Relaxed structures: FeCoPdNi

Biaxial strain was applied to FeCoPdNi in the (001) plane. Positive strain is tensile. Indices refer to the conventional cell of the ordered crystal (P2/m). The atoms and the rest of the lattice relaxed, so that the only stress is the imposed one.

FeCoPdNi (P2/m), spin-polarized, relaxed in WC (SIESTA):
{"group": "P2/m", "cell": {"a": 4.341, "b": 2.613, "c": 4.405, "beta": 107.83}, "sites": [["Co", "1f", 0, 0.5, 0.5], ["Fe", "1g", 0.5, 0, 0.5], ["Ni", "1e", 0.5, 0.5, 0], ["Pd", "1a", 0, 0, 0]]}

FeCoPdNi (P2/m), -0.5% biaxial strain in the (001) plane, spin-polarized, relaxed in PBEsol (GPAW):
{"group": "P2/m", "cell": {"a": 4.324, "b": 2.598, "c": 4.415, "beta": 107.7}, "sites": [["Co", "1f", 0, 0.5, 0.5], ["Fe", "1g", 0.5, 0, 0.5], ["Ni", "1e", 0.5, 0.5, 0], ["Pd", "1a", 0, 0, 0]]}

FeCoPdNi (P2/m), -0.5% biaxial strain in the (001) plane, spin-polarized, relaxed in WC (SIESTA):
{"group": "P2/m", "cell": {"a": 4.319, "b": 2.6, "c": 4.414, "beta": 107.67}, "sites": [["Co", "1f", 0, 0.5, 0.5], ["Fe", "1g", 0.5, 0, 0.5], ["Ni", "1e", 0.5, 0.5, 0], ["Pd", "1a", 0, 0, 0]]}

FeCoPdNi (P2/m), +0.5% biaxial strain in the (001) plane, spin-polarized, relaxed in PBEsol (GPAW):
{"group": "P2/m", "cell": {"a": 4.367, "b": 2.624, "c": 4.396, "beta": 107.96}, "sites": [["Co", "1f", 0, 0.5, 0.5], ["Fe", "1g", 0.5, 0, 0.5], ["Ni", "1e", 0.5, 0.5, 0], ["Pd", "1a", 0, 0, 0]]}

FeCoPdNi (P2/m), +0.5% biaxial strain in the (001) plane, spin-polarized, relaxed in WC (SIESTA):
{"group": "P2/m", "cell": {"a": 4.363, "b": 2.626, "c": 4.394, "beta": 107.94}, "sites": [["Co", "1f", 0, 0.5, 0.5], ["Fe", "1g", 0.5, 0, 0.5], ["Ni", "1e", 0.5, 0.5, 0], ["Pd", "1a", 0, 0, 0]]}

FeCoPdNi (P2/m), +1% biaxial strain in the (001) plane, spin-polarized, relaxed in PBEsol (GPAW):
{"group": "P2/m", "cell": {"a": 4.387, "b": 2.637, "c": 4.389, "beta": 108.1}, "sites": [["Co", "1e", 0.5, 0.5, 0], ["Fe", "1g", 0.5, 0, 0.5], ["Ni", "1f", 0, 0.5, 0.5], ["Pd", "1a", 0, 0, 0]]}

FeCoPdNi (P2/m), +1% biaxial strain in the (001) plane, spin-polarized, relaxed in WC (SIESTA):
{"group": "P2/m", "cell": {"a": 4.383, "b": 2.639, "c": 4.384, "beta": 108.07}, "sites": [["Co", "1e", 0.5, 0.5, 0], ["Fe", "1g", 0.5, 0, 0.5], ["Ni", "1f", 0, 0.5, 0.5], ["Pd", "1a", 0, 0, 0]]}

FeCoPdNi (P2/m), +1% biaxial strain in the (001) plane, other dimensions held, spin-polarized, relaxed in PBEsol (GPAW):
{"group": "P2/m", "cell": {"a": 4.389, "b": 2.637, "c": 4.41, "beta": 108.0}, "sites": [["Co", "1f", 0, 0.5, 0.5], ["Fe", "1g", 0.5, 0, 0.5], ["Ni", "1e", 0.5, 0.5, 0], ["Pd", "1a", 0, 0, 0]]}

FeCoPdNi (P2/m), +1% biaxial strain in the (001) plane, other dimensions held, spin-polarized, relaxed in WC (SIESTA):
{"group": "P2/m", "cell": {"a": 4.384, "b": 2.639, "c": 4.409, "beta": 107.99}, "sites": [["Co", "1f", 0, 0.5, 0.5], ["Fe", "1g", 0.5, 0, 0.5], ["Ni", "1e", 0.5, 0.5, 0], ["Pd", "1a", 0, 0, 0]]}
